Relaxed structures: Ta3VO8

One point defect at a time was put into Ta3VO8: O vacancy (site 1 of 3); Ta vacancy (site 2 of 2). The perfect cell has 24 atoms. Its lattice was held, and the atoms relaxed.

A neutral O vacancy (site 1 of 3) in Ta3VO8 (Cmmm), 24-atom cell, spin-polarized, relaxed in PBE (VASP):
{"group": "Imm2", "cell": {"a": 6.787, "b": 12.086, "c": 6.874}, "sites": [["O", "2a", 0, 0, 0.2962], ["O", "2b", 0, 0.5, 0.3055], ["O", "2b", 0, 0.5, 0.7027], ["O", "4d", 0, 0.2472, 0.2984], ["O", "4d", 0, 0.2572, 0.7021], ["O", "8e", 0.2028, 0.1188, 0.9905], ["O", "8e", 0.2037, 0.3798, 0.0108], ["Ta", "2a", 0, 0, 0.9845], ["Ta", "2b", 0, 0.5, 0.9894], ["Ta", "4d", 0, 0.1147, 0.5172], ["Ta", "4d", 0, 0.3638, 0.4889], ["V", "4d", 0, 0.2495, 0.9999]]}

A neutral Ta vacancy (site 2 of 2) in Ta3VO8 (Cmmm), 24-atom cell, spin-polarized, relaxed in PBE (VASP):
{"group": "Immm", "cell": {"a": 6.787, "b": 6.874, "c": 12.086}, "sites": [["O", "4g", 0, 0.3135, 0], ["O", "4h", 0, 0.3041, 0.5], ["O", "8l", 0, 0.3033, 0.2465], ["O", "8m", 0.1959, 0, 0.3784], ["O", "8m", 0.2132, 0, 0.1458], ["Ta", "2c", 0, 0, 0.5], ["Ta", "4j", 0, 0.5, 0.1201], ["Ta", "4j", 0, 0.5, 0.3692], ["V", "4i", 0, 0, 0.2323]]}
